Relaxed structures: TaRuN2

Hydrostatic pressure was applied to TaRuN2. The atoms and the lattice relaxed at each pressure.

TaRuN2 (P-6), at 1.5 GPa, relaxed in PBE (GPAW):
{"group": "P-6", "cell": {"a": 5.159, "c": 5.762}, "sites": [["N", "6l", 0.0021, 0.3844, 0.2484], ["Ru", "1e", "2/3", "1/3", 0], ["Ru", "2g", 0, 0, 0.2586], ["Ta", "1c", "1/3", "2/3", 0], ["Ta", "1d", "1/3", "2/3", 0.5], ["Ta", "1f", "2/3", "1/3", 0.5]]}

TaRuN2 (P-6), at 3 GPa, relaxed in PBE (GPAW):
{"group": "P-6", "cell": {"a": 5.15, "c": 5.754}, "sites": [["N", "6l", 0.002, 0.3845, 0.2483], ["Ru", "1e", "2/3", "1/3", 0], ["Ru", "2g", 0, 0, 0.2584], ["Ta", "1c", "1/3", "2/3", 0], ["Ta", "1d", "1/3", "2/3", 0.5], ["Ta", "1f", "2/3", "1/3", 0.5]]}

TaRuN2 (P-6), at 6 GPa, relaxed in PBE (GPAW):
{"group": "P-6", "cell": {"a": 5.132, "c": 5.737}, "sites": [["N", "6l", 0.0017, 0.3847, 0.2481], ["Ru", "1e", "2/3", "1/3", 0], ["Ru", "2g", 0, 0, 0.258], ["Ta", "1c", "1/3", "2/3", 0], ["Ta", "1d", "1/3", "2/3", 0.5], ["Ta", "1f", "2/3", "1/3", 0.5]]}
